Relaxed structures: FeRuP2

Superlattices of FeRuP2 and FeRuAl2 were built with (010) interfaces. Each has n planes of P and then n of Al, and n was varied. Indices refer to the conventional cell of the ordered crystal (C2). Each stands free: its atoms and lattice relaxed, so the two kinds of layer share one in-plane lattice. The two pure crystals are given unstrained, in the same structure.

FeRuP2 (Imm2), relaxed in r2SCAN:
{"group": "Imm2", "cell": {"a": 3.213, "b": 4.815, "c": 6.525}, "sites": [["Fe", "2a", 0, 0, 0.7039], ["P", "4d", 0, 0.2518, 0.9974], ["Ru", "2a", 0, 0, 0.3014]]}

FeRuP2 (Imm2), relaxed in HSE06 (doubtful: it relaxed to a cell whose proportions differ from the given one's by over 8%):
{"group": "Imm2", "cell": {"a": 3.259, "b": 4.694, "c": 6.506}, "sites": [["Fe", "2a", 0, 0, 0.7096], ["P", "4d", 0, 0.2483, 0.9941], ["Ru", "2a", 0, 0, 0.3022]]}

FeRuAlP (Pmm2), 1 + 1 superlattice, spin-polarized, relaxed in r2SCAN (doubtful):
{"group": "Pmm2", "cell": {"a": 2.919, "b": 5.107, "c": 7.152}, "sites": [["Al", "2h", 0.5, 0.2539, 0.5044], ["Fe", "1a", 0, 0, 0.2616], ["Fe", "1d", 0.5, 0.5, 0.8057], ["P", "2g", 0, 0.2538, 0.9996], ["Ru", "1a", 0, 0, 0.7339], ["Ru", "1d", 0.5, 0.5, 0.1908]]}

FeRuAlP (Pmm2), 2 + 2 superlattice, spin-polarized, relaxed in PBEsol:
{"group": "Pmm2", "cell": {"a": 2.88, "b": 5.039, "c": 14.212}, "sites": [["Al", "2g", 0, 0.2506, 0.4925], ["Al", "2h", 0.5, 0.2552, 0.7578], ["Fe", "1a", 0, 0, 0.1459], ["Fe", "1a", 0, 0, 0.6431], ["Fe", "1d", 0.5, 0.5, 0.3686], ["Fe", "1d", 0.5, 0.5, 0.9177], ["P", "2g", 0, 0.2479, 0.0065], ["P", "2h", 0.5, 0.2501, 0.2426], ["Ru", "1a", 0, 0, 0.3384], ["Ru", "1a", 0, 0, 0.8745], ["Ru", "1d", 0.5, 0.5, 0.1053], ["Ru", "1d", 0.5, 0.5, 0.6078]]}

FeRuAlP (Pmm2), 2 + 2 superlattice, spin-polarized, relaxed in r2SCAN (doubtful):
{"group": "Pmm2", "cell": {"a": 2.954, "b": 5.104, "c": 14.287}, "sites": [["Al", "2g", 0, 0.2501, 0.494], ["Al", "2h", 0.5, 0.2542, 0.7565], ["Fe", "1a", 0, 0, 0.1402], ["Fe", "1a", 0, 0, 0.6425], ["Fe", "1d", 0.5, 0.5, 0.3756], ["Fe", "1d", 0.5, 0.5, 0.9122], ["P", "2g", 0, 0.2462, 0.0072], ["P", "2h", 0.5, 0.257, 0.248], ["Ru", "1a", 0, 0, 0.3353], ["Ru", "1a", 0, 0, 0.8726], ["Ru", "1d", 0.5, 0.5, 0.1051], ["Ru", "1d", 0.5, 0.5, 0.6049]]}

FeRuAl2 (P4/mmm), spin-polarized, unstable to distortion according to a learned potential, relaxed in PBEsol:
{"group": "P4/mmm", "cell": {"a": 4.127, "c": 2.943}, "sites": [["Al", "2e", 0, 0.5, 0.5], ["Fe", "1c", 0.5, 0.5, 0], ["Ru", "1a", 0, 0, 0]]}

FeRuAl2 (P4/mmm), spin-polarized, unstable to distortion according to a learned potential, relaxed in r2SCAN:
{"group": "P4/mmm", "cell": {"a": 4.181, "c": 2.941}, "sites": [["Al", "2e", 0, 0.5, 0.5], ["Fe", "1c", 0.5, 0.5, 0], ["Ru", "1a", 0, 0, 0]]}

FeRuAl2 (P4/mmm), spin-polarized, unstable to distortion according to a learned potential, relaxed in HSE06 (doubtful):
{"group": "P4/mmm", "cell": {"a": 4.236, "c": 2.931}, "sites": [["Al", "2e", 0, 0.5, 0.5], ["Fe", "1c", 0.5, 0.5, 0], ["Ru", "1a", 0, 0, 0]]}
